Relaxed structures: Ta2NbGe4Si2

Films of Ta2NbGe4Si2 with (001) faces were cut to different thicknesses. Each has the bulk's composition, and bare surfaces. Indices refer to the conventional cell of the ordered crystal (C222). The in-plane lattice was held at the bulk's, and all atoms relaxed.

The (001) surface of Ta2NbGe4Si2 (C222), 6.7 Å film, relaxed in PBEsol (GPAW):
9
Lattice="4.8847 -0.0004 0 -2.4387 4.2324 0 0 0 17.4161" pbc="T T F"
Ge -0.019 1.434 6.378
Ge 2.465 2.798 6.378
Ta 2.442 0 6.626
Si 3.735 0.664 8.708
Nb 1.223 2.116 8.708
Si -1.289 3.568 8.708
Ta -1.219 2.116 10.79
Ge 1.252 0.7 11.038
Ge 1.194 3.532 11.038

The (001) surface of Ta2NbGe4Si2 (C222), 13.4 Å film, relaxed in PBEsol (GPAW):
18
Lattice="4.8847 -0.0004 0 -2.4387 4.2324 0 0 0 24.0939" pbc="T T F"
Ge 0.013 1.462 6.329
Ge 2.433 2.77 6.329
Ta 2.442 0 6.609
Si 3.746 0.695 8.657
Nb 1.223 2.116 8.722
Si -1.3 3.537 8.657
Ge 1.214 0.667 10.905
Ta -1.219 2.116 10.901
Ge 1.232 3.565 10.905
Ta 2.442 0 13.192
Ge -0.028 1.385 13.189
Ge 2.474 2.847 13.189
Si 3.714 0.639 15.437
Nb 1.223 2.116 15.372
Si -1.268 3.593 15.437
Ta -1.219 2.116 17.485
Ge 1.26 0.741 17.765
Ge 1.186 3.491 17.765

The (001) surface of Ta2NbGe4Si2 (C222), 20.0 Å film, relaxed in PBEsol (GPAW):
27
Lattice="4.8847 -0.0004 0 -2.4387 4.2324 0 0 0 30.7717" pbc="T T F"
Ge 0.021 1.461 6.314
Ge 2.425 2.771 6.314
Ta 2.442 0 6.605
Si 3.752 0.701 8.642
Si -1.306 3.531 8.642
Nb 1.223 2.116 8.717
Ge 1.217 0.659 10.887
Ta -1.219 2.116 10.898
Ge 1.229 3.573 10.887
Ta 2.442 0 13.191
Ge -0.01 1.382 13.165
Ge 2.456 2.85 13.165
Si 3.709 0.679 15.386
Nb 1.223 2.116 15.386
Si -1.263 3.553 15.386
Ge 1.202 0.681 17.607
Ta -1.219 2.116 17.58
Ge 1.244 3.55 17.607
Ta 2.442 0 19.874
Ge -0.037 1.384 19.884
Ge 2.483 2.848 19.884
Si 3.712 0.632 22.13
Nb 1.223 2.116 22.054
Si -1.266 3.6 22.13
Ta -1.219 2.116 24.167
Ge 1.256 0.747 24.458
Ge 1.19 3.485 24.458
